Crystal record: V2MoS5Te (P3m1)

V2MoS5Te was modelled from W2MoS5Te (P3m1; itself made from WS2 by substitution) by replacing W by V.

rVV10: plane-wave DFT (our DFT code), gave the structure
HSE06+D3(BJ): hybrid DFT (our DFT code), at the rVV10 geometry
r2SCAN+D3(BJ): meta-GGA DFT (VASP), relaxed for itself
HISS: hybrid DFT (our DFT code), at the rVV10 geometry

Computing times, on virtual CPUs of a shared AMD EPYC server
Method | k-points | One run
rVV10 (our DFT code) | 11×11×2 | 79 s on 1 CPU
r2SCAN+D3(BJ) (VASP) | 11×11×2 | not given
HISS (our DFT code) | 6×6×1 | 2.5 min on 2 CPUs
HSE06+D3(BJ) (our DFT code) | 10×10×2 | 2.2 min on 8 CPUs
PBEsol+DMFT (w2dynamics) | 12×12×2 | not given
One run is the wall time to compute the 9-atom cell from scratch, at fixed geometry with those k-points, plus any analysis of its bands, orbitals and charges, which differs between methods. DMFT's k-points and times are for primitive cells, which can have fewer atoms, and one run covers its bands and all the iterations of its loop.

The formation energy's elemental references include the S8 molecule. HSE06+D3(BJ) tends to make a metal's bands too wide and its moments too large, so a GGA is often nearer to measurement. HISS is a doubly range-separated hybrid on PBE, with exact exchange only at middle range. The density of states is a broadened average over interpolated bands, and can be 20% or more from the value at the Fermi level itself. The spins were started parallel, and another order may lie lower. The geometry comes from the rVV10 functional, which tends to make lattice constants too large, by up to about 3%.

The crystal is trigonal (P3m1). Its primitive cell in POSCAR format:
V2MoS5Te
1.0
3.2793 0 0
-1.6396 2.84 0
0 0 18.6502
S Mo Te V
5 1 1 2
Direct
0 0 0.5739
0.6667 0.3333 0.9302
0.6667 0.3333 0.0884
0.3333 0.6667 0.2472
0.3333 0.6667 0.4138
0.6667 0.3333 0.3306
0 0 0.7527
0 0 0.0098
0.3333 0.6667 0.6473

Formation energy (eV/atom): rVV10 gives −0.835, r2SCAN+D3(BJ) gives −0.939
Spin moment per atom (μB): rVV10 gives 0.18, HSE06+D3(BJ) gives 0.24, r2SCAN+D3(BJ) gives 0.21, HISS gives 0.27
Volume per atom (Å³): rVV10 gives 19.30, r2SCAN+D3(BJ) gives 18.68
Density of states at E_F (states/eV per atom): rVV10 gives 0.40, HSE06+D3(BJ) gives 0.09, r2SCAN+D3(BJ) gives 0.25

It has no band gap in rVV10, and the states at the Fermi level are mainly V d. It has none in HSE06+D3(BJ) either. Dynamical mean-field theory (PBEsol+DMFT in w2dynamics; U = 3.2 eV and J = 0.53 eV on Mo d; U = 4.9 eV and J = 0.64 eV on V d; a static U of 3 eV on S p and 2 eV on Te p) describes the paramagnet at 600 K. Such results depend on U and J, and some true Mott insulators stay metals. The paramagnet is a metal whose quasiparticles are damped, so its mass enhancement is rough. It has a mass enhancement of 1.6 and unscreened d moments of up to 0.7 μB.